Relaxed structures: Hf4CN2

In Hf4CN2, a fraction x of the Hf atoms was replaced by Ti. Every composition used one cell of 14 atoms with 8 of these sites, and the atoms and the lattice relaxed.

Hf4CN2 (P1), relaxed in r2SCAN:
14
Lattice="5.9807 1.6086 -0.0251 3.4626 -1.6087 4.9176 2.5173 -3.2138 -4.9409" pbc="T T T"
C 4.971 -3.202 -3.663
Hf 8.894 -1.606 -2.718
Hf 5.593 -1.598 -2.254
N 3.54 -1.591 -1.301
Hf 7.589 -3.216 -0.188
Hf 7.584 0.003 -0.187
C 5.969 -4.811 -0.015
N 5.968 -1.617 -0.007
Hf 4.385 -3.212 0.132
Hf 4.384 -0.002 0.129
N 8.423 -1.621 1.248
Hf 6.368 -1.606 2.202
Hf 3.07 -1.619 2.669
N 6.985 -0.014 3.615

Hf4CN2 (P1), relaxed in PBEsol:
14
Lattice="5.9352 1.5997 -0.0266 3.4347 -1.5991 4.8909 2.4993 -3.1954 -4.9159" pbc="T T T"
C 4.928 -3.185 -3.644
Hf 8.824 -1.596 -2.702
Hf 5.551 -1.589 -2.245
N 3.514 -1.582 -1.3
Hf 7.533 -3.194 -0.185
Hf 7.53 0 -0.184
C 5.927 -4.785 -0.016
N 5.924 -1.606 -0.009
Hf 4.344 -3.194 0.124
Hf 4.346 -0.002 0.122
N 8.357 -1.61 1.243
Hf 6.323 -1.596 2.193
Hf 3.046 -1.61 2.653
N 6.936 -0.012 3.591

Hf5Ti3C2N4 (P1), relaxed in PBEsol:
14
Lattice="5.7686 1.5522 -0.0092 3.3566 -1.5679 4.8102 2.4211 -3.1225 -4.8164" pbc="T T T"
C 8.166 -1.573 -4.722
C 4.81 -3.105 -3.598
Ti 8.651 -1.576 -2.63
Hf 5.434 -1.561 -2.187
N 9.13 -3.124 -1.276
N 3.417 -1.562 -1.304
Hf 7.316 -0.017 -0.175
Ti 7.345 -3.158 -0.113
N 5.761 -1.577 0.01
Hf 4.217 -3.119 0.122
Ti 4.196 0.007 0.077
N 8.12 -1.6 1.239
Hf 6.118 -1.56 2.179
Hf 2.981 -1.566 2.636

Hf3Ti5C2N4 (P1), relaxed in PBEsol:
14
Lattice="5.7377 1.5361 -0.0382 3.3132 -1.5488 4.6486 2.4315 -3.0858 -4.6837" pbc="T T T"
C 2.433 -3.084 -4.674
C 4.831 -3.07 -3.444
Ti 8.629 -1.556 -2.612
Ti 5.315 -1.535 -2.145
N 9.1 -3.08 -1.274
N 3.419 -1.546 -1.275
Hf 7.284 -0.02 -0.227
Ti 7.315 -3.117 -0.148
N 5.745 -1.562 -0.103
Hf 4.201 -3.088 0.143
Ti 4.188 0.01 0.086
N 8.082 -1.577 1.22
Hf 6.074 -1.534 2.072
Ti 2.882 -1.553 2.539

HfTi3CN2 (P1), relaxed in PBEsol:
14
Lattice="5.6306 1.5229 -0.0082 3.2725 -1.5224 4.6625 2.3591 -3.0499 -4.6732" pbc="T T T"
C 4.702 -3.045 -3.429
Ti 8.415 -1.526 -2.565
Ti 5.223 -1.512 -2.128
N 8.913 -3.038 -1.234
N 3.292 -1.528 -1.235
Ti 7.169 -3.057 -0.102
N 5.674 -1.502 -0.101
Ti 7.165 -0.004 -0.113
C 0.052 -0.033 -0.022
Hf 4.126 -3.045 0.143
Ti 4.124 0 0.097
N 7.923 -1.534 1.255
Hf 5.935 -1.512 2.106
Ti 2.85 -1.536 2.534

Ti4CN2 (P1), relaxed in PBEsol:
14
Lattice="5.5027 1.496 -0.0195 3.1888 -1.495 4.5732 2.3123 -2.987 -4.591" pbc="T T T"
C 2.316 -2.98 -4.576
C 4.593 -2.98 -3.378
Ti 8.189 -1.491 -2.51
Ti 5.128 -1.481 -2.082
N 3.218 -1.482 -1.241
Ti 6.996 -2.975 -0.135
Ti 6.991 -0.01 -0.137
N 5.491 -1.499 -0.003
Ti 4.015 -2.982 0.085
Ti 4.017 -0.004 0.078
N 7.787 -1.501 1.195
Ti 5.882 -1.493 2.047
Ti 2.808 -1.508 2.489
N 6.405 -0.009 3.334
